Relaxed structures: RuCo6Ni

A uniaxial stress strained RuCo6Ni along [001]. Positive strain is tensile. Indices refer to the conventional cell of the ordered crystal (Pm). The atoms and the rest of the lattice relaxed, so that the only stress is the imposed one.

RuCo6Ni (Pm), -0.75% uniaxial strain along [001], spin-polarized, relaxed in PBEsol (VASP):
{"group": "Pm", "cell": {"a": 4.321, "b": 2.482, "c": 8.147, "beta": 99.77}, "sites": [["Co", "1a", 0.2555, 0, 0.7571], ["Co", "1a", 0.5017, 0, 0.5019], ["Co", "1a", 0.7457, 0, 0.2425], ["Co", "1a", 0.9992, 0, 0.999], ["Co", "1b", 0.4999, 0.5, 0.9995], ["Co", "1b", 0.7446, 0.5, 0.7543], ["Ni", "1b", 0.2542, 0.5, 0.2461], ["Ru", "1b", 0.9992, 0.5, 0.4995]]}

RuCo6Ni (Pm), -1.5% uniaxial strain along [001], spin-polarized, relaxed in PBEsol (VASP):
{"group": "Pm", "cell": {"a": 4.329, "b": 2.484, "c": 8.085, "beta": 99.58}, "sites": [["Co", "1a", 0.2559, 0, 0.7571], ["Co", "1a", 0.5016, 0, 0.5017], ["Co", "1a", 0.7455, 0, 0.2426], ["Co", "1a", 0.9993, 0, 0.9989], ["Co", "1b", 0.4998, 0.5, 0.9995], ["Co", "1b", 0.7443, 0.5, 0.7543], ["Ni", "1b", 0.2543, 0.5, 0.2461], ["Ru", "1b", 0.9992, 0.5, 0.4997]]}

RuCo6Ni (Pm), -2.25% uniaxial strain along [001], spin-polarized, relaxed in PBEsol (VASP):
{"group": "Pm", "cell": {"a": 4.337, "b": 2.487, "c": 8.023, "beta": 99.41}, "sites": [["Co", "1a", 0.2562, 0, 0.7571], ["Co", "1a", 0.5016, 0, 0.5016], ["Co", "1a", 0.7453, 0, 0.2427], ["Co", "1a", 0.9994, 0, 0.9989], ["Co", "1b", 0.4998, 0.5, 0.9995], ["Co", "1b", 0.744, 0.5, 0.7543], ["Ni", "1b", 0.2544, 0.5, 0.2461], ["Ru", "1b", 0.9992, 0.5, 0.4999]]}

RuCo6Ni (Pm), -2.25% uniaxial strain along [001], other dimensions held, spin-polarized, relaxed in PBEsol (VASP):
{"group": "Pm", "cell": {"a": 4.311, "b": 2.48, "c": 8.023, "beta": 99.75}, "sites": [["Co", "1a", 0.2563, 0, 0.7571], ["Co", "1a", 0.5013, 0, 0.5016], ["Co", "1a", 0.7453, 0, 0.2427], ["Co", "1a", 0.9994, 0, 0.9989], ["Co", "1b", 0.5, 0.5, 0.9995], ["Co", "1b", 0.7447, 0.5, 0.7541], ["Ni", "1b", 0.254, 0.5, 0.2462], ["Ru", "1b", 0.999, 0.5, 0.4999]]}
